Relaxed structures: Ag2CuSn

A uniaxial stress strained Ag2CuSn along [010]. Positive strain is tensile. Indices refer to the conventional cell of the ordered crystal (Pm). The atoms and the rest of the lattice relaxed, so that the only stress is the imposed one.

Ag2CuSn (Pm), -1.6% uniaxial strain along [010], relaxed in PBE (VASP):
{"group": "Pm", "cell": {"a": 6.016, "b": 4.607, "c": 10.309, "beta": 90.24}, "sites": [["Ag", "1a", 0.2566, 0, 0.9293], ["Ag", "1a", 0.4967, 0, 0.6604], ["Ag", "1a", 0.739, 0, 0.411], ["Ag", "1a", 0.7444, 0, 0.9342], ["Ag", "1b", 0.0003, 0.5, 0.3295], ["Ag", "1b", 0.2514, 0.5, 0.5682], ["Ag", "1b", 0.754, 0.5, 0.5813], ["Ag", "1b", 0.999, 0.5, 0.8554], ["Cu", "1a", 0.2562, 0, 0.4078], ["Cu", "1a", 0.4948, 0, 0.1619], ["Cu", "1b", 0.2745, 0.5, 0.0839], ["Cu", "1b", 0.7285, 0.5, 0.0899], ["Sn", "1a", 0.0061, 0, 0.6654], ["Sn", "1a", 0.0074, 0, 0.1639], ["Sn", "1b", 0.4894, 0.5, 0.3183], ["Sn", "1b", 0.5016, 0.5, 0.8395]]}

Ag2CuSn (Pm), -0.8% uniaxial strain along [010], relaxed in PBE (VASP):
{"group": "Pm", "cell": {"a": 6.003, "b": 4.645, "c": 10.266, "beta": 90.29}, "sites": [["Ag", "1a", 0.2565, 0, 0.9288], ["Ag", "1a", 0.4972, 0, 0.6605], ["Ag", "1a", 0.7385, 0, 0.4108], ["Ag", "1a", 0.7449, 0, 0.9336], ["Ag", "1b", 0.2516, 0.5, 0.5691], ["Ag", "1b", 0.7537, 0.5, 0.5814], ["Ag", "1b", 0.999, 0.5, 0.8552], ["Ag", "1b", 0.9995, 0.5, 0.3293], ["Cu", "1a", 0.2557, 0, 0.4086], ["Cu", "1a", 0.4953, 0, 0.1623], ["Cu", "1b", 0.2735, 0.5, 0.0835], ["Cu", "1b", 0.7298, 0.5, 0.0894], ["Sn", "1a", 0.006, 0, 0.6644], ["Sn", "1a", 0.0081, 0, 0.1644], ["Sn", "1b", 0.4892, 0.5, 0.3184], ["Sn", "1b", 0.5015, 0.5, 0.8403]]}

Ag2CuSn (Pm), +0.8% uniaxial strain along [010], relaxed in PBE (VASP):
{"group": "Pm", "cell": {"a": 5.982, "b": 4.72, "c": 10.168, "beta": 90.25}, "sites": [["Ag", "1a", 0.2566, 0, 0.9279], ["Ag", "1a", 0.4975, 0, 0.6611], ["Ag", "1a", 0.7378, 0, 0.4105], ["Ag", "1a", 0.7457, 0, 0.9326], ["Ag", "1b", 0.2515, 0.5, 0.5706], ["Ag", "1b", 0.7528, 0.5, 0.5818], ["Ag", "1b", 0.9984, 0.5, 0.3285], ["Ag", "1b", 0.9996, 0.5, 0.8543], ["Cu", "1a", 0.2565, 0, 0.4094], ["Cu", "1a", 0.4951, 0, 0.1638], ["Cu", "1b", 0.2697, 0.5, 0.0831], ["Cu", "1b", 0.7329, 0.5, 0.0885], ["Sn", "1a", 0.0059, 0, 0.662], ["Sn", "1a", 0.0089, 0, 0.1653], ["Sn", "1b", 0.4894, 0.5, 0.3184], ["Sn", "1b", 0.5015, 0.5, 0.8421]]}

Ag2CuSn (Pm), +1.6% uniaxial strain along [010], relaxed in PBE (VASP):
{"group": "Pm", "cell": {"a": 5.971, "b": 4.757, "c": 10.125, "beta": 90.21}, "sites": [["Ag", "1a", 0.2567, 0, 0.9276], ["Ag", "1a", 0.4976, 0, 0.6615], ["Ag", "1a", 0.7374, 0, 0.4104], ["Ag", "1a", 0.7461, 0, 0.9322], ["Ag", "1b", 0.2514, 0.5, 0.5712], ["Ag", "1b", 0.7523, 0.5, 0.5819], ["Ag", "1b", 0.9979, 0.5, 0.3283], ["Ag", "1b", 0.9999, 0.5, 0.8539], ["Cu", "1a", 0.2569, 0, 0.4097], ["Cu", "1a", 0.4951, 0, 0.1645], ["Cu", "1b", 0.2679, 0.5, 0.0829], ["Cu", "1b", 0.7345, 0.5, 0.088], ["Sn", "1a", 0.0057, 0, 0.661], ["Sn", "1a", 0.0095, 0, 0.166], ["Sn", "1b", 0.4895, 0.5, 0.3181], ["Sn", "1b", 0.5016, 0.5, 0.8427]]}

Ag2CuSn (Pm), +1.6% uniaxial strain along [010], other dimensions held, relaxed in PBE (VASP):
{"group": "Pm", "cell": {"a": 5.992, "b": 4.757, "c": 10.217, "beta": 90.28}, "sites": [["Ag", "1a", 0.2568, 0, 0.9281], ["Ag", "1a", 0.4973, 0, 0.6607], ["Ag", "1a", 0.7376, 0, 0.4105], ["Ag", "1a", 0.7459, 0, 0.9331], ["Ag", "1b", 0.2512, 0.5, 0.5702], ["Ag", "1b", 0.7528, 0.5, 0.5817], ["Ag", "1b", 0.9976, 0.5, 0.3285], ["Ag", "1b", 0.9996, 0.5, 0.8555], ["Cu", "1a", 0.2569, 0, 0.4093], ["Cu", "1a", 0.4953, 0, 0.1638], ["Cu", "1b", 0.2709, 0.5, 0.0827], ["Cu", "1b", 0.7319, 0.5, 0.0883], ["Sn", "1a", 0.0057, 0, 0.662], ["Sn", "1a", 0.0097, 0, 0.1659], ["Sn", "1b", 0.4891, 0.5, 0.318], ["Sn", "1b", 0.5017, 0.5, 0.8418]]}
